Relaxed structures: VWN2

A uniaxial stress strained VWN2 along [001]. Positive strain is tensile. Indices refer to the conventional cell of the ordered crystal (Amm2). On the hexagonal axes of the simpler crystal in which V and W aren't told apart, [001] is of the type <10-10>. The atoms and the rest of the lattice relaxed, so that the only stress is the imposed one.

VWN2 (Amm2), relaxed in PBEsol (GPAW):
{"group": "Amm2", "cell": {"a": 2.804, "b": 5.473, "c": 9.68}, "sites": [["N", "4d", 0, 0.2497, 0.5834], ["N", "4e", 0.5, 0.2464, 0.3333], ["V", "2a", 0, 0, 0.2516], ["V", "2b", 0.5, 0, 0.4978], ["W", "2a", 0, 0, 0.7485], ["W", "2b", 0.5, 0, 0.002]]}

VWN2 (Amm2), -1.5% uniaxial strain along [001], relaxed in PBEsol (GPAW):
{"group": "Amm2", "cell": {"a": 2.813, "b": 5.487, "c": 9.535}, "sites": [["N", "4d", 0, 0.2498, 0.5832], ["N", "4e", 0.5, 0.2463, 0.3331], ["V", "2a", 0, 0, 0.2521], ["V", "2b", 0.5, 0, 0.4977], ["W", "2a", 0, 0, 0.7485], ["W", "2b", 0.5, 0, 0.0025]]}

VWN2 (Amm2), +1.5% uniaxial strain along [001], relaxed in PBEsol (GPAW):
{"group": "Amm2", "cell": {"a": 2.795, "b": 5.458, "c": 9.825}, "sites": [["N", "4d", 0, 0.2495, 0.5836], ["N", "4e", 0.5, 0.2465, 0.3334], ["V", "2a", 0, 0, 0.2513], ["V", "2b", 0.5, 0, 0.498], ["W", "2a", 0, 0, 0.7485], ["W", "2b", 0.5, 0, 0.0016]]}

VWN2 (Amm2), +3% uniaxial strain along [001], relaxed in PBEsol (GPAW):
{"group": "Amm2", "cell": {"a": 2.788, "b": 5.443, "c": 9.97}, "sites": [["N", "4d", 0, 0.2494, 0.5837], ["N", "4e", 0.5, 0.2466, 0.3335], ["V", "2a", 0, 0, 0.251], ["V", "2b", 0.5, 0, 0.4982], ["W", "2a", 0, 0, 0.7486], ["W", "2b", 0.5, 0, 0.0012]]}

VWN2 (Amm2), +3% uniaxial strain along [001], other dimensions held, relaxed in PBEsol (GPAW):
{"group": "Amm2", "cell": {"a": 2.804, "b": 5.473, "c": 9.97}, "sites": [["N", "4d", 0, 0.2497, 0.5836], ["N", "4e", 0.5, 0.2473, 0.3334], ["V", "2a", 0, 0, 0.2511], ["V", "2b", 0.5, 0, 0.4982], ["W", "2a", 0, 0, 0.7486], ["W", "2b", 0.5, 0, 0.0014]]}
